Relaxed structures: GeSi3O8

In GeSi3O8, every Si atom was replaced by Ti, Sn or Hf. Each began in the structure of GeSi3O8, and the atoms and the lattice relaxed within its symmetry.

GeSi3O8 (Immm), relaxed in PBEsol (GPAW):
{"group": "Immm", "cell": {"a": 5.49, "b": 6.013, "c": 6.057}, "sites": [["Ge", "2a", 0, 0, 0], ["O", "4i", 0, 0, 0.3118], ["O", "4j", 0, 0.5, 0.1911], ["O", "8n", 0.2386, 0.3019, 0.5], ["Si", "2b", 0, 0.5, 0.5], ["Si", "4f", 0.2494, 0, 0.5]]}

GeTi3O8 (Immm), relaxed in PBEsol (GPAW):
{"group": "Immm", "cell": {"a": 5.881, "b": 6.439, "c": 6.451}, "sites": [["Ge", "2a", 0, 0, 0], ["O", "4g", 0, 0.3011, 0], ["O", "4h", 0, 0.1962, 0.5], ["O", "8m", 0.2434, 0, 0.1935], ["Ti", "2b", 0, 0.5, 0.5], ["Ti", "4f", 0.2486, 0, 0.5]]}

GeHf3O8 (Immm), relaxed in PBEsol (GPAW):
{"group": "Immm", "cell": {"a": 6.292, "b": 6.703, "c": 6.707}, "sites": [["Ge", "2a", 0, 0, 0], ["Hf", "2b", 0, 0.5, 0.5], ["Hf", "4f", 0.2491, 0.5, 0], ["O", "4i", 0, 0, 0.2948], ["O", "4j", 0, 0.5, 0.1969], ["O", "8n", 0.2305, 0.1885, 0]]}
